Relaxed structures: Bi2TeO6

In Bi2TeO6, every Bi atom was replaced by As, In or Sb. Each began in the structure of Bi2TeO6, and the atoms and the lattice relaxed within its symmetry.

Bi2TeO6 (Cmce), unstable to distortion according to a learned potential, relaxed in PBEsol (VASP):
{"group": "Cmce", "cell": {"a": 5.388, "b": 16.568, "c": 5.406}, "sites": [["Bi", "8f", 0, 0.1725, 0.5098], ["O", "8e", 0.25, 0.0312, 0.25], ["O", "8e", 0.25, 0.2493, 0.75], ["O", "8f", 0, 0.1106, 0.9191], ["Te", "4a", 0, 0, 0]]}

As2TeO6 (Cmce), unstable to distortion according to a learned potential, relaxed in r2SCAN (VASP):
{"group": "Cmce", "cell": {"a": 5.34, "b": 19.011, "c": 4.911}, "sites": [["As", "8f", 0, 0.16, 0.4076], ["O", "8e", 0.25, 0.0337, 0.75], ["O", "8e", 0.25, 0.2084, 0.25], ["O", "8f", 0, 0.0931, 0.1333], ["Te", "4a", 0, 0, 0]]}

In2TeO6 (Cmce), unstable to distortion according to a learned potential, relaxed in r2SCAN (VASP):
{"group": "Cmce", "cell": {"a": 5.402, "b": 15.691, "c": 5.149}, "sites": [["In", "8f", 0, 0.1843, 0.4798], ["O", "8e", 0.25, 0.0454, 0.75], ["O", "8e", 0.25, 0.2346, 0.75], ["O", "8f", 0, 0.1079, 0.1443], ["Te", "4a", 0, 0, 0]]}

Sb2TeO6 (Cmce), unstable to distortion according to a learned potential, relaxed in r2SCAN (VASP) (doubtful: it relaxed to a cell whose proportions differ from the given one's by over 8%):
{"group": "Cmce", "cell": {"a": 5.414, "b": 18.091, "c": 5.055}, "sites": [["O", "8e", 0.25, 0.033, 0.75], ["O", "8e", 0.25, 0.2252, 0.25], ["O", "8f", 0, 0.0983, 0.1235], ["Sb", "8f", 0, 0.1686, 0.4549], ["Te", "4a", 0, 0, 0]]}

In2TeO6 (Cmce), held on the lattice of Bi2TeO6, relaxed in PBEsol (VASP):
{"group": "Cmce", "cell": {"a": 5.388, "b": 16.568, "c": 5.406}, "sites": [["In", "8f", 0, 0.1861, 0.5304], ["O", "8e", 0.25, 0.0438, 0.25], ["O", "8e", 0.25, 0.2358, 0.25], ["O", "8f", 0, 0.1068, 0.8611], ["Te", "4a", 0, 0, 0]]}

In2TeO6 (Cmce), held on the lattice of Bi2TeO6, relaxed in r2SCAN (VASP):
{"group": "Cmce", "cell": {"a": 5.383, "b": 16.648, "c": 5.387}, "sites": [["In", "8f", 0, 0.1861, 0.5311], ["O", "8e", 0.25, 0.0419, 0.25], ["O", "8e", 0.25, 0.2357, 0.25], ["O", "8f", 0, 0.1053, 0.8613], ["Te", "4a", 0, 0, 0]]}
